Magnetic moments of Eu2Ni2Ga (Pbam)

The starting structure is that of Nd2Ni2In (Pbam), with Nd replaced by Eu, and In replaced by Ga.

Method
VASP relaxed the atoms and the lattice in PBE+U, with PBE PAW potentials (Ni_pv, Ga_d, Eu), a 520 eV cutoff, Gaussian smearing of 0.1 eV, U = 6 eV on Eu f and 4×4×7 k-points along the computed cell's own vectors. The spins are collinear and spin–orbit coupling is left out, so no moment has an orbital part. An atom's moment is the part within a sphere round it, so the atoms' moments needn't add up to the cell's. In a test, a search of spin orders like the one below ended with antiparallel spins for three in four known antiferromagnets, and with parallel ones for seven in eight ferromagnets.

Computing times, on virtual CPUs of a shared Intel Xeon server
Method | k-points | Work | Runs | Total CPU time
PBE+U (VASP) | 4×4×7 | 1 cell of 10 atoms, relaxed | 9 | 68 h
A total includes any relaxation, mostly from another method's geometry, and further runs for band edges, spin states, other properties or references, whose cells and meshes can differ.

A machine-learned potential finds that the relaxed structure, once disturbed, distorts and gains about 34 meV per atom or more. The PBE+U formation energy is against the pure elements, each relaxed by the same method, and has no fitted corrections. In a test on known compounds, such values lay typically 0.05 eV per atom from measured enthalpies, and over 0.18 in one case of ten. It doesn't show whether the crystal is stable against other compounds.

Structure
The crystal is orthorhombic (Pbam). Its 10-atom cell in extended XYZ format, in Å:
10
Lattice="7.7565 0 0 0 6.8689 0 0 0 4.1336" pbc="T T T"
Ni 4.464 5.821 0
Ni 3.292 1.048 0
Ni 0.586 4.483 0
Ni 7.171 2.386 0
Ga 3.878 3.434 0
Ga 0 0 0
Eu 1.467 2.235 2.067
Eu 6.29 4.633 2.067
Eu 5.345 1.199 2.067
Eu 2.411 5.67 2.067

Spin moments in μB, in the same order of atoms:
PBE+U: −0.13 −0.13 −0.13 −0.13 0.00 0.00 6.73 6.73 6.73 6.73

Results
Property | Method and value
Net spin moment of the 10-atom cell | PBE+U gives 28.21 μB
Formation energy | PBE+U gives −0.177 eV/atom
Volume | PBE+U gives 22.02 Å³ per atom

In PBE+U the state given has parallel spins, and no gap or one of under 0.1 eV. Its spins started with sizes of 1.5 μB on Ni and 7 μB on Eu. The crystal was first relaxed from a start with the spin of Eu opposed to those of the 3d metals, and two other patterns of signs were then tried at that geometry. The first state is the one given. The nearest other had antiparallel spins that cancel, and lay 11 meV per atom of Eu above it. An order that wasn't tried may lie lower. The relaxation kept the symmetry of the atoms and their starting spins. Any distortions of under 0.02 Å were then averaged out.